Relaxed structures: Cs3ScV2O8

One point defect at a time was put into Cs3ScV2O8: O vacancy (2-fold site); O vacancy (4-fold site); Cs vacancy (12-fold site). The perfect cell has 28 atoms. Its lattice was held, and the atoms relaxed.

A neutral O vacancy (2-fold site) in Cs3ScV2O8 (P-3m1), 28-atom cell, relaxed in PBE (VASP):
27
Lattice="5.973 0 0 -2.9865 5.1728 0 0 0 16.9473" pbc="T T T"
Cs 0 0 0.064
Cs 2.987 1.724 2.178
V 0 3.449 2.721
O 0 1.722 2.906
O -1.495 4.312 2.906
O 1.495 4.312 2.906
Sc 0 0 4.17
O 1.546 0.893 5.385
O 4.427 0.893 5.385
O 2.987 3.388 5.385
V 2.987 1.724 5.926
Cs 0 3.449 6.348
O 2.987 1.724 7.617
Cs 0 0 8.408
O 0 3.449 9.334
Cs 2.987 1.724 10.623
V 0 3.449 11.018
O 0 1.782 11.551
O -1.444 4.282 11.551
O 1.444 4.282 11.551
Sc 0 0 12.737
O 1.541 0.89 13.949
O 4.432 0.89 13.949
O 2.987 3.393 13.949
V 2.987 1.724 14.473
Cs 0 3.449 14.821
O 2.987 1.724 16.16

A neutral O vacancy (4-fold site) in Cs3ScV2O8 (P-3m1), 28-atom cell, relaxed in PBE (VASP):
27
Lattice="5.973 0 0 -2.9865 5.1728 0 0 0 16.9473" pbc="T T T"
O -0.503 3.739 1.038
Cs 3.177 1.614 2.103
V 0.286 3.283 2.463
O 0.152 1.596 2.942
O 1.68 4.243 2.942
Sc 5.911 0.036 4.3
O 1.636 0.826 5.342
O 3.089 3.343 5.342
O 4.499 0.851 5.505
V 3.012 1.71 5.951
Cs 0.038 3.427 6.335
O 2.915 1.766 7.631
Cs -2.985 5.172 8.565
O -0.028 3.465 9.294
Cs 2.928 1.758 10.66
V -0.058 3.482 10.979
O -0.07 1.818 11.521
O -1.515 4.323 11.461
O 1.377 4.324 11.521
Sc 5.925 0.028 12.717
O 1.523 0.9 13.87
O 2.969 3.404 13.87
O 4.414 0.9 13.96
V 2.95 1.745 14.425
Cs -0.02 3.46 14.916
O 2.878 1.787 16.104
Cs -2.928 5.139 16.943

A neutral Cs vacancy (12-fold site) in Cs3ScV2O8 (P-3m1), 28-atom cell, spin-polarized, relaxed in PBE (VASP):
{"group": "P-3m1", "cell": {"a": 5.973, "c": 16.947}, "sites": [["Cs", "1b", 0, 0, 0.5], ["Cs", "2d", "1/3", "2/3", 0.3716], ["Cs", "2d", "1/3", "2/3", 0.8934], ["O", "2d", "1/3", "2/3", 0.0617], ["O", "2d", "1/3", "2/3", 0.5417], ["O", "6i", 0.1718, 0.3436, 0.6708], ["O", "6i", 0.1731, 0.3462, 0.1921], ["Sc", "2c", 0, 0, 0.2561], ["V", "2d", "1/3", "2/3", 0.1601], ["V", "2d", "1/3", "2/3", 0.6411]]}
